Relaxed structures: TaRuCoAl

In TaRuCoAl, every Co atom was replaced by Ni or Rh. Each began in the structure of TaRuCoAl, and the atoms and the lattice relaxed within its symmetry.

TaRuCoAl (P4mm), relaxed in PBEsol (VASP):
{"group": "P4mm", "cell": {"a": 3.069, "c": 5.791}, "sites": [["Al", "1a", 0, 0, 0.4927], ["Co", "1b", 0.5, 0.5, 0.2511], ["Ru", "1b", 0.5, 0.5, 0.7449], ["Ta", "1a", 0, 0, 0.0113]]}

TaRuCoAl (P4mm), relaxed in r2SCAN (VASP):
{"group": "P4mm", "cell": {"a": 3.084, "c": 5.81}, "sites": [["Al", "1a", 0, 0, 0.4928], ["Co", "1b", 0.5, 0.5, 0.2502], ["Ru", "1b", 0.5, 0.5, 0.7453], ["Ta", "1a", 0, 0, 0.0117]]}

TaRuNiAl (P4mm), relaxed in PBEsol (VASP):
{"group": "P4mm", "cell": {"a": 3.007, "c": 6.094}, "sites": [["Al", "1a", 0, 0, 0.4904], ["Ni", "1b", 0.5, 0.5, 0.2677], ["Ru", "1b", 0.5, 0.5, 0.7415], ["Ta", "1a", 0, 0, 0.0004]]}

TaRuNiAl (P4mm), relaxed in r2SCAN (VASP):
{"group": "P4mm", "cell": {"a": 3.024, "c": 6.1}, "sites": [["Al", "1a", 0, 0, 0.4901], ["Ni", "1b", 0.5, 0.5, 0.2673], ["Ru", "1b", 0.5, 0.5, 0.7419], ["Ta", "1a", 0, 0, 0.0007]]}

TaRuRhAl (P4mm), relaxed in PBEsol (VASP):
{"group": "P4mm", "cell": {"a": 2.993, "c": 6.416}, "sites": [["Al", "1a", 0, 0, 0.5025], ["Rh", "1b", 0.5, 0.5, 0.2707], ["Ru", "1b", 0.5, 0.5, 0.7376], ["Ta", "1a", 0, 0, 0.9893]]}

TaRuRhAl (P4mm), held on the lattice of TaRuCoAl, relaxed in PBEsol (VASP):
{"group": "P4mm", "cell": {"a": 3.069, "c": 5.791}, "sites": [["Al", "1a", 0, 0, 0.4991], ["Rh", "1b", 0.5, 0.5, 0.2615], ["Ru", "1b", 0.5, 0.5, 0.7423], ["Ta", "1a", 0, 0, 0.9971]]}

TaRuRhAl (P4mm), held on the lattice of TaRuCoAl, relaxed in r2SCAN (VASP):
{"group": "P4mm", "cell": {"a": 3.084, "c": 5.81}, "sites": [["Al", "1a", 0, 0, 0.4991], ["Rh", "1b", 0.5, 0.5, 0.2606], ["Ru", "1b", 0.5, 0.5, 0.7427], ["Ta", "1a", 0, 0, 0.9976]]}
